Relaxed structures: InN

One point defect at a time was put into strained InN: N vacancy; In vacancy; Cu interstitial. The perfect cell has 36 atoms. Its lattice was held, and the atoms relaxed.

InN (P63mc), under -1.5% of biaxial strain in the (0001) plane, relaxed in PBEsol (Quantum ESPRESSO):
{"group": "P6_3mc", "cell": {"a": 3.478, "c": 5.771}, "sites": [["In", "2b", "1/3", "2/3", 0.9965], ["N", "2b", "1/3", "2/3", 0.6235]]}

A neutral N vacancy in InN (P63mc), under -1.5% of biaxial strain in the (0001) plane, 36-atom cell, relaxed in PBEsol (Quantum ESPRESSO):
{"group": "R3m", "cell": {"a": 10.434, "c": 17.312}, "sites": [["In", "3a", 0, 0, 0.2809], ["In", "3a", 0, 0, 0.6138], ["In", "3a", 0, 0, 0.9453], ["In", "9b", 0.1067, 0.2134, 0.4446], ["In", "9b", 0.1108, 0.2217, 0.1123], ["In", "9b", 0.1111, 0.2221, 0.7793], ["In", "18c", 0.0001, 0.3336, 0.2786], ["N", "3a", 0, 0, 0.0697], ["N", "3a", 0, 0, 0.7374], ["N", "9b", 0.1103, 0.2206, 0.2374], ["N", "9b", 0.1104, 0.2208, 0.5691], ["N", "9b", 0.111, 0.5555, 0.5699], ["N", "18c", 0.0005, 0.3313, 0.4034]]}

A neutral In vacancy in InN (P63mc), under -1.5% of biaxial strain in the (0001) plane, 36-atom cell, spin-polarized, relaxed in PBEsol (Quantum ESPRESSO):
{"group": "R3m", "cell": {"a": 10.434, "c": 17.312}, "sites": [["In", "3a", 0, 0, 0.6097], ["In", "3a", 0, 0, 0.9443], ["In", "9b", 0.1063, 0.5531, 0.1125], ["In", "9b", 0.1099, 0.2199, 0.1127], ["In", "9b", 0.1109, 0.2219, 0.7778], ["In", "18c", 0.0035, 0.3342, 0.9461], ["N", "3a", 0, 0, 0.0682], ["N", "3a", 0, 0, 0.4211], ["N", "3a", 0, 0, 0.7349], ["N", "9b", 0.0954, 0.5477, 0.9002], ["N", "9b", 0.1083, 0.5542, 0.2375], ["N", "9b", 0.1106, 0.2212, 0.9021], ["N", "18c", 0.0012, 0.3343, 0.7364]]}

A neutral Cu interstitial in InN (P63mc), under -1.5% of biaxial strain in the (0001) plane, 36-atom cell, relaxed in PBEsol (Quantum ESPRESSO):
{"group": "R3m", "cell": {"a": 10.434, "c": 17.312}, "sites": [["Cu", "3a", 0, 0, 0.5954], ["In", "9b", 0.109, 0.5545, 0.501], ["In", "9b", 0.1105, 0.5552, 0.1651], ["In", "9b", 0.1111, 0.5555, 0.8316], ["In", "9b", 0.2145, 0.429, 0.3397], ["In", "9b", 0.2214, 0.1107, 0.9997], ["In", "9b", 0.2221, 0.4442, 0.9987], ["N", "9b", 0.1093, 0.2187, 0.289], ["N", "9b", 0.1097, 0.2194, 0.6262], ["N", "9b", 0.111, 0.2221, 0.9578], ["N", "9b", 0.2217, 0.1109, 0.7945], ["N", "9b", 0.2218, 0.4436, 0.1225], ["N", "9b", 0.222, 0.444, 0.7902]]}
